Relaxed structures: Ag2SO3

Films of Ag2SO3 with (001) faces were cut to different thicknesses. Each has the bulk's composition, and bare surfaces. The in-plane lattice was held at the bulk's, and all atoms relaxed.

Ag2SO3 (P21/c), relaxed in HSE06:
{"group": "P2_1/c", "cell": {"a": 4.721, "b": 7.985, "c": 10.398, "beta": 110.03}, "sites": [["Ag", "4e", 0.0528, 0.5225, 0.6943], ["Ag", "4e", 0.3584, 0.6181, 0.0633], ["O", "4e", 0.1501, 0.1182, 0.6291], ["O", "4e", 0.3028, 0.2022, 0.9774], ["O", "4e", 0.3772, 0.7294, 0.286], ["S", "4e", 0.3003, 0.2155, 0.122]]}

Ag2SO3 (P21/c), relaxed in r2SCAN+D4:
{"group": "P2_1/c", "cell": {"a": 4.571, "b": 7.978, "c": 10.197, "beta": 112.14}, "sites": [["Ag", "4e", 0.0712, 0.5219, 0.704], ["Ag", "4e", 0.361, 0.6131, 0.0625], ["O", "4e", 0.1716, 0.1264, 0.6282], ["O", "4e", 0.3139, 0.191, 0.9705], ["O", "4e", 0.3357, 0.7161, 0.2838], ["S", "4e", 0.3197, 0.2042, 0.1199]]}

The (001) surface of Ag2SO3 (P21/c), 4.7 Å film, relaxed in HSE06:
12
Lattice="4.7079 0 0 0 7.9942 0 0 0 17.1065" pbc="T T F"
O 4.017 2.476 6.391
O 2.436 0.827 7.247
Ag 1.054 3.72 7.302
S 2.934 2.232 7.355
Ag 3.585 7.089 7.734
O 0.352 5.626 8.326
O 3.562 2.368 8.781
Ag 0.328 0.905 9.372
Ag 2.859 4.274 9.804
S 0.98 5.762 9.752
O 1.477 7.167 9.859
O 4.604 5.518 10.716

The (001) surface of Ag2SO3 (P21/c), 4.7 Å film, relaxed in PBEsol:
12
Lattice="4.5761 0 0 0 7.9492 0 0 0 17.1065" pbc="T T F"
O 3.915 2.44 6.366
O 2.302 0.775 7.233
S 2.812 2.195 7.326
Ag 1.003 3.677 7.449
Ag 3.4 7.033 7.886
O 0.348 5.613 8.323
O 3.455 2.336 8.783
Ag 0.403 0.916 9.221
Ag 2.801 4.272 9.658
S 0.991 5.754 9.781
O 1.502 7.175 9.873
O 4.465 5.509 10.74

The (001) surface of Ag2SO3 (P21/c), 4.7 Å film, relaxed in r2SCAN:
12
Lattice="4.6011 0 0 0 8.0071 0 0 0 17.1065" pbc="T T F"
O 3.961 2.402 6.348
O 2.303 0.826 7.253
S 2.857 2.224 7.307
Ag 1.032 3.751 7.377
Ag 3.354 7.075 7.953
O 0.328 5.637 8.36
O 3.496 2.37 8.747
Ag 0.471 0.932 9.153
Ag 2.792 4.256 9.73
S 0.968 5.783 9.799
O 1.522 7.181 9.854
O 4.465 5.605 10.758

The (001) surface of Ag2SO3 (P21/c), 4.7 Å film, relaxed in r2SCAN+D4:
12
Lattice="4.5702 0 0 0 7.9793 0 0 0 17.1065" pbc="T T F"
O 3.941 2.384 6.347
O 2.268 0.815 7.232
S 2.829 2.209 7.296
Ag 1.025 3.757 7.375
Ag 3.33 7.052 7.94
O 0.34 5.634 8.364
O 3.459 2.345 8.742
Ag 0.469 0.928 9.166
Ag 2.774 4.223 9.731
S 0.97 5.77 9.81
O 1.531 7.164 9.874
O 4.428 5.595 10.76

The (001) surface of Ag2SO3 (P21/c), 9.4 Å film, relaxed in HSE06:
24
Lattice="4.7079 0 0 0 7.9942 0 0 0 21.8197" pbc="T T F"
O 4.09 2.474 6.293
O 2.513 0.845 7.194
Ag 1.125 3.713 7.219
S 3.028 2.265 7.291
Ag 3.748 7.155 7.683
O 0.499 5.643 8.25
O 3.661 2.392 8.682
Ag 0.748 1.019 9.014
S 1.042 5.747 9.688
O 1.774 7.056 9.755
Ag 2.514 3.818 10.279
O 4.543 5.837 10.566
O 1.327 1.84 11.253
Ag 3.356 7.815 11.54
S 0.12 1.749 12.131
O 4.096 3.059 12.065
Ag 0.414 5.016 12.805
O 2.209 6.389 13.138
O 0.663 1.646 13.569
Ag 2.122 3.158 14.137
S 2.842 6.263 14.529
O 3.357 4.842 14.626
Ag 0.037 7.71 14.601
O 1.78 6.471 15.527

The (001) surface of Ag2SO3 (P21/c), 9.4 Å film, relaxed in PBEsol:
24
Lattice="4.5761 0 0 0 7.9492 0 0 0 21.8197" pbc="T T F"
O 3.888 2.46 6.367
O 2.311 0.794 7.276
S 2.821 2.235 7.372
Ag 0.977 3.644 7.483
Ag 3.595 7.154 7.777
O 0.449 5.653 8.26
O 3.47 2.375 8.788
Ag 0.612 0.998 9.125
S 0.962 5.732 9.736
O 1.676 7.062 9.857
Ag 2.276 3.799 10.289
O 4.274 5.789 10.575
O 1.432 1.815 11.245
Ag 3.43 7.774 11.53
O 4.03 3.087 11.963
S 0.167 1.757 12.083
Ag 0.517 4.973 12.694
O 2.236 6.35 13.032
O 0.681 1.678 13.56
Ag 2.111 3.179 14.043
Ag 0.153 7.619 14.336
S 2.885 6.21 14.448
O 3.395 4.769 14.544
O 1.818 6.435 15.453

The (001) surface of Ag2SO3 (P21/c), 9.4 Å film, relaxed in r2SCAN:
24
Lattice="4.6011 0 0 0 8.0071 0 0 0 21.8197" pbc="T T F"
O 3.911 2.422 6.334
O 2.283 0.842 7.267
S 2.835 2.26 7.331
Ag 0.983 3.724 7.364
Ag 3.514 7.185 7.809
O 0.414 5.692 8.269
O 3.474 2.407 8.736
Ag 0.593 0.998 9.088
S 0.937 5.762 9.728
O 1.646 7.089 9.845
Ag 2.359 3.846 10.31
O 4.297 5.817 10.581
O 1.44 1.813 11.238
Ag 3.378 7.85 11.51
O 4.091 3.085 11.975
S 0.199 1.759 12.092
Ag 0.543 5.002 12.732
O 2.263 6.41 13.084
O 0.722 1.688 13.551
Ag 2.223 3.181 14.011
S 2.902 6.263 14.489
Ag 0.153 7.727 14.455
O 3.454 4.846 14.552
O 1.826 6.425 15.486

The (001) surface of Ag2SO3 (P21/c), 9.4 Å film, relaxed in r2SCAN+D4:
24
Lattice="4.5702 0 0 0 7.9793 0 0 0 21.8197" pbc="T T F"
O 3.863 2.385 6.345
O 2.215 0.839 7.295
S 2.784 2.25 7.341
Ag 0.946 3.724 7.372
Ag 3.443 7.156 7.834
O 0.399 5.689 8.268
O 3.424 2.407 8.745
Ag 0.55 0.995 9.119
S 0.906 5.741 9.733
O 1.605 7.069 9.875
Ag 2.327 3.838 10.316
O 4.225 5.782 10.572
O 1.474 1.792 11.248
Ag 3.371 7.828 11.504
O 4.093 3.079 11.944
S 0.222 1.752 12.086
Ag 0.578 4.985 12.701
O 2.274 6.397 13.075
O 0.729 1.7 13.551
Ag 2.255 3.166 13.986
Ag 0.182 7.713 14.448
O 3.483 4.828 14.524
S 2.914 6.24 14.479
O 1.835 6.375 15.475

The (001) surface of Ag2SO3 (P21/c), 14.1 Å film, relaxed in HSE06:
36
Lattice="4.7079 0 0 0 7.9942 0 0 0 26.533" pbc="T T F"
O 4.164 2.481 6.203
O 2.593 0.852 7.115
Ag 1.2 3.714 7.126
S 3.106 2.273 7.205
Ag 3.838 7.168 7.599
O 0.582 5.649 8.163
O 3.744 2.405 8.594
Ag 0.828 1.032 8.948
S 1.138 5.748 9.594
O 1.87 7.058 9.656
Ag 2.595 3.815 10.205
O 4.652 5.836 10.489
O 1.405 1.84 11.185
Ag 3.463 7.827 11.393
O 4.173 3.06 11.985
S 0.196 1.731 12.065
Ag 0.657 4.942 12.667
O 2.41 6.366 13.048
O 0.709 1.628 13.485
Ag 2.462 3.052 13.866
O 3.653 4.934 14.548
S 2.922 6.263 14.468
Ag 4.364 0.168 15.14
O 1.714 6.154 15.348
O 3.175 2.159 16.044
Ag 0.523 4.179 16.328
O 1.248 0.936 16.877
S 1.981 2.246 16.939
Ag 2.291 6.962 17.585
O 4.083 5.589 17.939
O 2.537 2.345 18.37
Ag 3.988 0.826 18.934
S 0.013 5.721 19.328
Ag 1.919 4.28 19.406
O 0.526 7.142 19.418
O 3.663 5.513 20.33

The (001) surface of Ag2SO3 (P21/c), 14.1 Å film, relaxed in PBEsol:
36
Lattice="4.5761 0 0 0 7.9492 0 0 0 26.533" pbc="T T F"
O 3.861 2.422 6.363
O 2.284 0.768 7.292
S 2.796 2.209 7.374
Ag 0.95 3.609 7.467
Ag 3.566 7.124 7.794
O 0.404 5.601 8.265
O 3.451 2.361 8.786
Ag 0.579 0.971 9.138
S 0.956 5.687 9.725
O 1.671 7.021 9.813
Ag 2.268 3.751 10.321
O 4.297 5.75 10.604
O 1.429 1.769 11.245
Ag 3.415 7.793 11.392
O 4.045 3.021 12.036
S 0.194 1.671 12.136
Ag 0.675 4.853 12.64
O 2.301 6.378 12.969
O 0.731 1.571 13.564
Ag 2.356 3.096 13.893
S 2.837 6.278 14.397
O 3.563 4.929 14.497
Ag 4.192 0.156 15.141
O 1.603 6.181 15.288
O 3.311 2.199 15.929
Ag 0.763 4.198 16.212
O 1.361 0.928 16.72
S 2.076 2.263 16.808
Ag 2.452 6.978 17.395
O 4.157 5.588 17.747
O 2.628 2.349 18.268
Ag 4.041 0.826 18.739
Ag 2.081 4.34 19.066
S 0.235 5.74 19.159
O 0.747 7.181 19.241
O 3.747 5.527 20.17

The (001) surface of Ag2SO3 (P21/c), 14.1 Å film, relaxed in r2SCAN:
36
Lattice="4.6011 0 0 0 8.0071 0 0 0 26.533" pbc="T T F"
O 3.897 2.373 6.306
O 2.27 0.806 7.258
S 2.824 2.223 7.308
Ag 0.969 3.679 7.324
Ag 3.511 7.151 7.785
O 0.388 5.635 8.242
O 3.467 2.382 8.71
Ag 0.578 0.967 9.08
S 0.936 5.711 9.689
O 1.645 7.041 9.785
Ag 2.357 3.793 10.315
O 4.315 5.77 10.569
O 1.432 1.771 11.229
Ag 3.38 7.852 11.364
O 4.092 3.029 12.003
S 0.207 1.684 12.113
Ag 0.65 4.906 12.667
O 2.323 6.412 12.994
O 0.725 1.595 13.539
Ag 2.398 3.101 13.866
S 2.841 6.323 14.42
O 3.557 4.978 14.529
Ag 4.269 0.155 15.169
O 1.616 6.236 15.304
O 3.334 2.237 15.964
Ag 0.691 4.214 16.218
O 1.403 0.967 16.748
S 2.112 2.296 16.844
Ag 2.47 7.04 17.453
O 4.183 5.626 17.823
O 2.66 2.372 18.291
Ag 4.138 0.856 18.748
Ag 2.079 4.328 19.209
S 0.224 5.784 19.225
O 0.778 7.201 19.275
O 3.752 5.634 20.227

The (001) surface of Ag2SO3 (P21/c), 14.1 Å film, relaxed in r2SCAN+D4:
36
Lattice="4.5702 0 0 0 7.9793 0 0 0 26.533" pbc="T T F"
O 3.843 2.325 6.335
O 2.196 0.787 7.297
S 2.766 2.198 7.335
Ag 0.928 3.665 7.35
Ag 3.428 7.104 7.827
O 0.35 5.607 8.267
O 3.406 2.364 8.737
Ag 0.528 0.947 9.118
S 0.889 5.671 9.719
O 1.588 7.003 9.831
Ag 2.322 3.775 10.341
O 4.228 5.719 10.588
O 1.448 1.742 11.24
Ag 3.352 7.82 11.38
O 4.079 3.001 12.01
S 0.224 1.657 12.125
Ag 0.633 4.886 12.677
O 2.281 6.406 12.985
O 0.746 1.573 13.548
Ag 2.395 3.094 13.856
S 2.804 6.322 14.408
O 3.518 4.978 14.523
Ag 4.246 0.159 15.153
O 1.579 6.237 15.293
O 3.37 2.26 15.945
Ag 0.706 4.205 16.192
O 1.439 0.976 16.702
S 2.139 2.308 16.814
Ag 2.499 7.033 17.415
O 4.191 5.615 17.796
O 2.677 2.372 18.266
Ag 4.17 0.875 18.706
Ag 2.1 4.314 19.183
S 0.261 5.781 19.198
O 0.831 7.192 19.236
O 3.755 5.654 20.197
